Relaxed structures: TaVO5

In TaVO5, one Ta atom in 4 was replaced by Ge or Re. All runs used one cell of 28 atoms, in which the atoms and the lattice relaxed.

TaVO5 (Pnma), relaxed in r2SCAN+rVV10:
{"group": "Pnma", "cell": {"a": 11.872, "b": 5.541, "c": 6.955}, "sites": [["O", "4a", 0, 0, 0], ["O", "4c", 0.0786, 0.75, 0.6791], ["O", "4c", 0.204, 0.25, 0.0257], ["O", "8d", 0.1232, 0.0003, 0.3428], ["Ta", "4c", 0.0584, 0.25, 0.1577], ["V", "4c", 0.1547, 0.75, 0.4705]]}

Ge substituting for Ta in TaVO5 (Pnma), 1 in 4, relaxed in r2SCAN:
28
Lattice="0 5.481 0 -0.0321 0 6.8814 11.7706 0 -0.0549" pbc="T T T"
O 0.055 0.039 0.053
O 0.055 2.701 0.053
V 7.742 4.111 0.159
O 2.336 1.37 0.304
O 7.416 -0.001 1.094
O 7.416 2.741 1.094
Ge 0.662 1.37 1.162
O 5.004 1.37 1.152
O 10.817 1.37 2.056
O 1.311 0.033 2.326
O 1.311 2.708 2.326
Ta 6.608 1.37 2.352
V 1.756 4.111 3.158
O 8.301 1.37 3.312
O 5.857 0.002 3.435
O 5.857 2.738 3.435
O 3.46 4.111 3.401
V 10.021 1.37 3.555
O 10.456 0.004 4.45
O 10.456 2.736 4.45
Ta 5.074 4.111 4.512
O 1.028 4.111 4.699
O 4.233 2.746 5.729
O 6.682 4.111 5.68
O 4.233 5.475 5.729
Ta 11.181 4.111 5.814
O 9.354 4.111 6.562
V 3.914 1.37 6.692

Ge substituting for Ta in TaVO5 (Pnma), 1 in 4, relaxed in PBEsol:
28
Lattice="0 5.4842 0 -0.0241 0 6.899 11.7954 0 -0.0411" pbc="T T T"
O 0.05 0.036 0.05
O 0.05 2.706 0.05
V 7.748 4.113 0.163
O 2.349 1.371 0.281
O 7.41 0.001 1.094
O 7.41 2.741 1.094
Ge 0.676 1.371 1.156
O 5.007 1.371 1.178
O 10.876 1.371 2.108
O 1.351 0.03 2.315
O 1.351 2.712 2.315
Ta 6.623 1.371 2.357
V 1.766 4.113 3.163
O 8.327 1.371 3.294
O 5.875 0.002 3.449
O 5.875 2.741 3.449
O 3.464 4.113 3.464
V 10.042 1.371 3.586
O 10.449 0.006 4.497
O 10.449 2.736 4.497
Ta 5.097 4.113 4.535
O 0.986 4.113 4.68
O 6.717 4.113 5.687
O 4.283 2.748 5.762
Ta 11.195 4.113 5.841
O 4.283 5.478 5.762
O 9.373 4.113 6.603
V 3.947 1.371 6.718

Ge substituting for Ta in TaVO5 (Pnma), 1 in 4, relaxed in r2SCAN+rVV10:
28
Lattice="0 5.474 0 -0.0461 0 6.8449 11.72 0 -0.0787" pbc="T T T"
O 0.059 0.041 0.051
O 0.059 2.696 0.051
V 7.725 4.105 0.157
O 2.325 1.368 0.34
O 7.434 0.001 1.1
O 5.014 1.368 1.101
O 7.434 2.736 1.1
Ge 0.637 1.368 1.167
O 10.707 1.368 1.976
O 1.254 0.037 2.341
Ta 6.581 1.368 2.331
O 1.254 2.7 2.341
V 1.739 4.105 3.147
O 8.252 1.368 3.341
O 3.447 4.105 3.311
O 5.824 0.002 3.408
O 5.824 2.735 3.408
V 9.974 1.368 3.504
O 10.449 2.738 4.374
O 10.449 5.473 4.374
Ta 5.03 4.105 4.474
O 1.079 4.105 4.715
O 4.15 2.744 5.664
O 6.605 4.105 5.673
Ta 11.138 4.105 5.745
O 4.15 5.467 5.664
O 9.302 4.105 6.469
V 3.867 1.368 6.635

Re substituting for Ta in TaVO5 (Pnma), 1 in 4, spin-polarized, relaxed in r2SCAN:
28
Lattice="0 5.5207 0 -0.0248 0 6.9279 11.8538 0 -0.0424" pbc="T T T"
O 0.036 0.019 0.034
O 0.036 2.741 0.034
O 2.38 1.38 0.207
V 7.78 4.141 0.193
O 7.428 0 1.093
Re 0.684 1.38 1.133
O 7.428 2.761 1.093
O 5.017 1.38 1.194
O 10.901 1.38 2.134
O 1.386 0.015 2.328
O 1.386 2.745 2.328
Ta 6.614 1.38 2.366
V 1.808 4.141 3.228
O 8.344 1.38 3.3
O 5.909 2.761 3.454
O 3.489 4.141 3.545
O 5.909 5.52 3.454
V 10.038 1.38 3.616
O 10.455 0.001 4.512
O 10.455 2.759 4.512
Ta 5.192 4.141 4.551
O 0.961 4.141 4.707
O 6.794 4.141 5.702
O 4.366 2.766 5.796
Ta 11.169 4.141 5.803
O 4.366 5.515 5.796
V 4.018 1.38 6.707
O 9.427 4.141 6.689

Re substituting for Ta in TaVO5 (Pnma), 1 in 4, spin-polarized, relaxed in PBEsol (doubtful):
28
Lattice="0 5.5131 0 -0.0183 0 6.9341 11.8715 0 -0.0313" pbc="T T T"
O 0.035 0.028 0.036
O 0.035 2.729 0.036
O 2.381 1.378 0.242
V 7.785 4.135 0.193
O 7.434 0.001 1.097
Re 0.701 1.378 1.138
O 7.434 2.755 1.097
O 5.036 1.378 1.193
O 10.979 1.378 2.168
O 1.388 0.004 2.309
O 1.388 2.752 2.309
Ta 6.638 1.378 2.369
V 1.814 4.135 3.233
O 8.372 1.378 3.281
O 5.921 0.001 3.463
O 5.921 2.755 3.463
V 10.062 1.378 3.635
O 3.497 4.135 3.563
O 10.464 0.008 4.542
O 10.464 2.748 4.542
Ta 5.2 4.135 4.558
O 0.937 4.135 4.698
O 6.797 4.135 5.714
O 4.372 2.762 5.807
Ta 11.189 4.135 5.825
O 4.372 5.508 5.807
V 4.037 1.378 6.724
O 9.438 4.135 6.7

Re substituting for Ta in TaVO5 (Pnma), 1 in 4, spin-polarized, relaxed in r2SCAN+rVV10:
28
Lattice="0 5.5109 0 -0.027 0 6.9065 11.8241 0 -0.0461" pbc="T T T"
O 0.034 0.021 0.033
O 0.034 2.735 0.033
O 2.369 1.378 0.217
V 7.769 4.133 0.19
O 7.422 0.004 1.09
Re 0.672 1.378 1.133
O 7.422 2.752 1.09
O 5.001 1.378 1.188
O 10.842 1.378 2.1
O 1.361 0.019 2.339
O 1.361 2.736 2.339
Ta 6.598 1.378 2.355
V 1.804 4.133 3.223
O 8.314 1.378 3.317
O 5.894 -0.001 3.442
O 5.894 2.756 3.442
O 3.491 4.133 3.499
V 10.009 1.378 3.596
O 10.447 2.759 4.48
Ta 5.175 4.133 4.535
O 10.447 5.508 4.48
O 0.995 4.133 4.722
O 6.778 4.133 5.681
O 4.338 2.765 5.772
Ta 11.15 4.133 5.773
O 4.338 5.502 5.772
V 3.998 1.378 6.685
O 9.407 4.133 6.661
